Relaxed structures: WN

A uniaxial stress strained WN along [0001]. Positive strain is tensile. The atoms and the rest of the lattice relaxed, so that the only stress is the imposed one.

WN (P63mc), -1% uniaxial strain along [0001], relaxed in PBEsol (VASP):
{"group": "P6_3mc", "cell": {"a": 5.696, "c": 5.682}, "sites": [["N", "2b", "1/3", "2/3", 0.7628], ["N", "6c", 0.1668, 0.3337, 0.2333], ["W", "2a", 0, 0, 0.492], ["W", "6c", 0.018, 0.509, 0.4908]]}

WN (P63mc), +1% uniaxial strain along [0001], relaxed in PBEsol (VASP):
{"group": "P6_3mc", "cell": {"a": 5.656, "c": 5.797}, "sites": [["N", "2b", "1/3", "2/3", 0.7585], ["N", "6c", 0.167, 0.334, 0.2346], ["W", "2a", 0, 0, 0.4935], ["W", "6c", 0.0129, 0.5065, 0.4904]]}

WN (P63mc), +2% uniaxial strain along [0001], relaxed in PBEsol (VASP):
{"group": "P6_3mc", "cell": {"a": 5.639, "c": 5.854}, "sites": [["N", "2b", "1/3", "2/3", 0.7572], ["N", "6c", 0.167, 0.3341, 0.235], ["W", "2a", 0, 0, 0.4943], ["W", "6c", 0.0115, 0.5057, 0.4902]]}

WN (P63mc), +2% uniaxial strain along [0001], other dimensions held, relaxed in PBEsol (VASP):
{"group": "P6_3mc", "cell": {"a": 5.675, "c": 5.854}, "sites": [["N", "2b", "1/3", "2/3", 0.7593], ["N", "6c", 0.1671, 0.3342, 0.2341], ["W", "2a", 0, 0, 0.4949], ["W", "6c", 0.0134, 0.5067, 0.4902]]}
